Relaxed structures: TaSn2S5Se

Sheets with different numbers of (001) layers were taken from layered TaSn2S5Se, stacked as in the bulk. Indices refer to the conventional cell of the ordered crystal (Cm). On the hexagonal axes of the simpler crystal in which S and Se aren't told apart, (001) is of the type {0001}. Each sheet stands free in vacuum, and its atoms and in-plane lattice relaxed.

A sheet of TaSn2S5Se (Cm), 1 layer, relaxed in PBE+D3(BJ):
9
Lattice="6.3901 -0.0042 0 -3.1628 5.5525 0 0 0 16.0388" pbc="T T F"
S 3.175 1.881 6.522
S 0.066 3.69 6.522
S 3.212 5.521 6.501
Ta 2.169 3.73 7.636
Sn 5.314 1.842 8.112
Sn -1.026 5.529 8.112
S 4.061 3.699 9.376
S 1.208 5.359 9.376
Se 1.186 2.039 9.55

A sheet of TaSn2S5Se (Cm), 2 layers, relaxed in PBE+D3(BJ):
18
Lattice="6.3866 -0.0003 0 -3.1576 5.5514 0 0 0 21.8816" pbc="T T F"
S 3.173 1.888 6.522
S 0.072 3.691 6.522
S 3.21 5.518 6.496
Ta 2.173 3.735 7.646
Sn 5.307 1.842 8.104
Sn -1.022 5.524 8.104
S 4.072 3.701 9.374
S 1.204 5.369 9.374
Se 1.176 2.021 9.537
S 0.005 0.008 12.35
S 3.2 1.932 12.367
S 0.097 3.737 12.367
Ta 2.195 3.774 13.494
Sn 2.161 0.023 13.952
Sn -1.048 1.89 13.952
S 4.094 3.747 15.222
S 1.233 5.411 15.222
Se 1.211 2.081 15.396
